Relaxed structures: PdGaAl

Films of PdGaAl with (100) faces were cut to different thicknesses. Each has the bulk's composition, and bare surfaces. The in-plane lattice was held at the bulk's, and all atoms relaxed.

PdGaAl (I4mm), relaxed in PBEsol:
{"group": "I4mm", "cell": {"a": 3.336, "c": 8.004}, "sites": [["Al", "2a", 0, 0, 0.3414], ["Ga", "2a", 0, 0, 0.6666], ["Pd", "2a", 0, 0, 0.0008]]}

PdGaAl (I4mm), relaxed in r2SCAN+D3(BJ)-ATM:
{"group": "I4mm", "cell": {"a": 3.332, "c": 8.004}, "sites": [["Al", "2a", 0, 0, 0.3412], ["Ga", "2a", 0, 0, 0.667], ["Pd", "2a", 0, 0, 0.0006]]}

The (100) surface of PdGaAl (I4mm), 5.0 Å film, relaxed in r2SCAN:
9
Lattice="8.0238 0 0 0 3.3465 0 0 0 16.3364" pbc="T T F"
Ga 1.393 1.673 6.414
Al 6.73 1.673 6.573
Pd 4.024 1.673 6.705
Al 2.68 0 8.168
Ga 5.342 0 8.168
Pd 8.015 0 8.168
Pd 4.024 1.673 9.631
Al 6.73 1.673 9.763
Ga 1.393 1.673 9.922

The (100) surface of PdGaAl (I4mm), 5.0 Å film, relaxed in PBEsol:
9
Lattice="8.0037 0 0 0 3.3364 0 0 0 16.3364" pbc="T T F"
Ga 1.395 1.668 6.416
Al 6.699 1.668 6.543
Pd 4.016 1.668 6.714
Al 2.679 0 8.168
Ga 5.336 0 8.168
Pd 7.994 0 8.168
Pd 4.016 1.668 9.623
Al 6.699 1.668 9.793
Ga 1.395 1.668 9.92

The (100) surface of PdGaAl (I4mm), 5.0 Å film, relaxed in r2SCAN+D3(BJ)-ATM:
9
Lattice="8.004 0 0 0 3.3321 0 0 0 16.3364" pbc="T T F"
Ga 1.389 1.666 6.416
Al 6.712 1.666 6.567
Pd 4.015 1.666 6.703
Al 2.674 0 8.168
Ga 5.331 0 8.168
Pd 7.996 0 8.168
Pd 4.015 1.666 9.633
Al 6.712 1.666 9.769
Ga 1.389 1.666 9.92

The (100) surface of PdGaAl (I4mm), 6.7 Å film, relaxed in r2SCAN:
12
Lattice="8.0238 0 0 0 3.3465 0 0 0 18.0046" pbc="T T F"
Ga 1.348 1.673 6.354
Al 6.809 1.673 6.604
Pd 4.017 1.673 6.712
Al 2.666 0 8.081
Ga 5.364 0 8.102
Pd 8.019 0 8.341
Pd 4.007 1.673 9.664
Ga 1.352 1.673 9.903
Al 6.678 1.673 9.923
Pd 0.006 0 11.293
Al 2.798 0 11.4
Ga 5.36 0 11.65

The (100) surface of PdGaAl (I4mm), 6.7 Å film, relaxed in PBEsol:
12
Lattice="8.0037 0 0 0 3.3364 0 0 0 18.0046" pbc="T T F"
Ga 1.352 1.668 6.349
Al 6.778 1.668 6.58
Pd 4.016 1.668 6.73
Al 2.66 0 8.087
Ga 5.351 0 8.123
Pd 7.997 0 8.329
Pd 3.995 1.668 9.675
Ga 1.349 1.668 9.882
Al 6.662 1.668 9.918
Pd 0.014 0 11.274
Al 2.776 0 11.425
Ga 5.354 0 11.655

The (100) surface of PdGaAl (I4mm), 6.7 Å film, relaxed in r2SCAN+D3(BJ)-ATM:
12
Lattice="8.004 0 0 0 3.3321 0 0 0 18.0046" pbc="T T F"
Ga 1.344 1.666 6.355
Al 6.79 1.666 6.598
Pd 4.009 1.666 6.712
Al 2.658 0 8.083
Ga 5.354 0 8.105
Pd 8 0 8.343
Pd 3.998 1.666 9.662
Ga 1.352 1.666 9.899
Al 6.66 1.666 9.922
Pd 0.007 0 11.293
Al 2.788 0 11.406
Ga 5.346 0 11.649

The (100) surface of PdGaAl (I4mm), 8.3 Å film, relaxed in r2SCAN:
15
Lattice="8.0238 0 0 0 3.3465 0 0 0 19.6728" pbc="T T F"
Ga 1.356 1.673 6.327
Al 6.835 1.673 6.647
Pd 4.023 1.673 6.738
Al 2.662 0 8.083
Ga 5.344 0 8.105
Pd 8.015 0 8.347
Ga 1.373 1.673 9.836
Pd 4.014 1.673 9.836
Al 6.699 1.673 9.836
Pd 8.015 0 11.326
Al 2.662 0 11.59
Ga 5.344 0 11.567
Pd 4.023 1.673 12.934
Al 6.835 1.673 13.026
Ga 1.356 1.673 13.346

The (100) surface of PdGaAl (I4mm), 8.3 Å film, relaxed in PBEsol:
15
Lattice="8.0037 0 0 0 3.3364 0 0 0 19.6728" pbc="T T F"
Ga 1.365 1.668 6.327
Al 6.808 1.668 6.635
Pd 4.017 1.668 6.764
Al 2.652 0 8.097
Ga 5.331 0 8.128
Pd 7.995 0 8.346
Ga 1.361 1.668 9.836
Pd 4 1.668 9.836
Al 6.686 1.668 9.836
Pd 7.995 0 11.327
Ga 5.331 0 11.545
Al 2.652 0 11.576
Pd 4.017 1.668 12.909
Al 6.808 1.668 13.038
Ga 1.365 1.668 13.346

The (100) surface of PdGaAl (I4mm), 8.3 Å film, relaxed in r2SCAN+D3(BJ)-ATM:
15
Lattice="8.004 0 0 0 3.3321 0 0 0 19.6728" pbc="T T F"
Ga 1.351 1.666 6.337
Al 6.814 1.666 6.647
Pd 4.014 1.666 6.742
Al 2.656 0 8.09
Ga 5.332 0 8.114
Pd 7.996 0 8.349
Ga 1.371 1.666 9.836
Pd 4.005 1.666 9.836
Al 6.683 1.666 9.836
Pd 7.996 0 11.323
Al 2.656 0 11.583
Ga 5.332 0 11.559
Pd 4.014 1.666 12.931
Al 6.814 1.666 13.025
Ga 1.351 1.666 13.336

The (100) surface of PdGaAl (I4mm), 10.0 Å film, relaxed in r2SCAN:
18
Lattice="8.0238 0 0 0 3.3465 0 0 0 21.341" pbc="T T F"
Ga 1.342 1.673 6.421
Al 6.798 1.673 6.645
Pd 4.029 1.673 6.772
Al 2.69 0 8.111
Ga 5.358 0 8.14
Pd 8.017 0 8.386
Ga 1.361 1.673 9.832
Pd 4.02 1.673 9.872
Al 6.715 1.673 9.875
Pd 0.008 0 11.469
Al 2.703 0 11.466
Ga 5.373 0 11.509
Pd 4.006 1.673 12.955
Ga 1.346 1.673 13.201
Al 6.702 1.673 13.23
Pd 0.017 0 14.569
Al 2.787 0 14.696
Ga 5.354 0 14.92

The (100) surface of PdGaAl (I4mm), 10.0 Å film, relaxed in PBEsol:
18
Lattice="8.0037 0 0 0 3.3364 0 0 0 21.341" pbc="T T F"
Ga 1.35 1.668 6.416
Al 6.77 1.668 6.622
Pd 4.022 1.668 6.794
Al 2.68 0 8.126
Ga 5.348 0 8.159
Pd 7.998 0 8.381
Ga 1.351 1.668 9.835
Pd 4.009 1.668 9.873
Al 6.7 1.668 9.876
Pd 0.008 0 11.468
Al 2.698 0 11.465
Ga 5.353 0 11.506
Pd 3.996 1.668 12.96
Ga 1.346 1.668 13.182
Al 6.682 1.668 13.215
Pd 0.02 0 14.547
Al 2.768 0 14.719
Ga 5.352 0 14.925

The (100) surface of PdGaAl (I4mm), 10.0 Å film, relaxed in r2SCAN+D3(BJ)-ATM:
18
Lattice="8.004 0 0 0 3.3321 0 0 0 21.341" pbc="T T F"
Ga 1.338 1.666 6.428
Al 6.778 1.666 6.645
Pd 4.02 1.666 6.776
Al 2.683 0 8.119
Ga 5.346 0 8.151
Pd 7.999 0 8.39
Ga 1.359 1.666 9.836
Pd 4.011 1.666 9.873
Al 6.698 1.666 9.878
Pd 0.009 0 11.468
Al 2.696 0 11.463
Ga 5.361 0 11.505
Pd 3.997 1.666 12.951
Ga 1.344 1.666 13.19
Al 6.685 1.666 13.222
Pd 0.018 0 14.565
Al 2.776 0 14.696
Ga 5.34 0 14.913
